MgAg4Sb2 (R-3m)

This crystal was modelled from NaCu4Sb2 (R-3m) by replacing Cu by Pt, then replacing Pt by Ag, then replacing Na by Mg.

The geometry is from PBE (420 eV cutoff) under symmetry constraints. Values from the machine-learned potential PET-MAD-S 1.6 follow a separate relaxation.

Computing times, on virtual CPUs of a shared Intel Xeon (Granite Rapids) server
Method | k-points | One run
PBE | 9×9×9 | 2 min on 1 CPU
PET-MAD-S 1.6 | n/a | under 1 s on 1 CPU
One run is the wall time to compute the 7-atom cell from scratch, at fixed geometry with those k-points, plus any analysis of its bands, orbitals and charges, which differs between methods.

A machine-learned potential finds that this structure, once disturbed, distorts and gains at least 23 meV per atom. The density of states is a broadened average over interpolated bands, and can be 20% or more from the value at the Fermi level itself.

The crystal is trigonal (R-3m). Its primitive cell in extended XYZ format, in Å:
7
Lattice="-4.7846 0 0 2.3923 -4.1436 0 2.3923 1.3812 7.5066" pbc="T T T"
Mg 0 0 0
Ag 0 -2.762 4.327
Ag 0 0 3.179
Ag 2.392 -1.381 5.226
Ag -2.392 -1.381 2.28
Sb 0 -2.762 1.423
Sb 0 0 6.084

Method | Formation energy (eV/atom) | Volume per atom (Å³) | Density of states at E_F (states/eV per atom)
PBE | −0.035 | 21.26 | 0.21
PET-MAD-S 1.6 | −0.039 | 20.99 | n/a

It has no band gap in PBE, and the states at the Fermi level are mainly Sb p.

At 0 K, PET-MAD-S 1.6 finds almost no stiffness against one strain.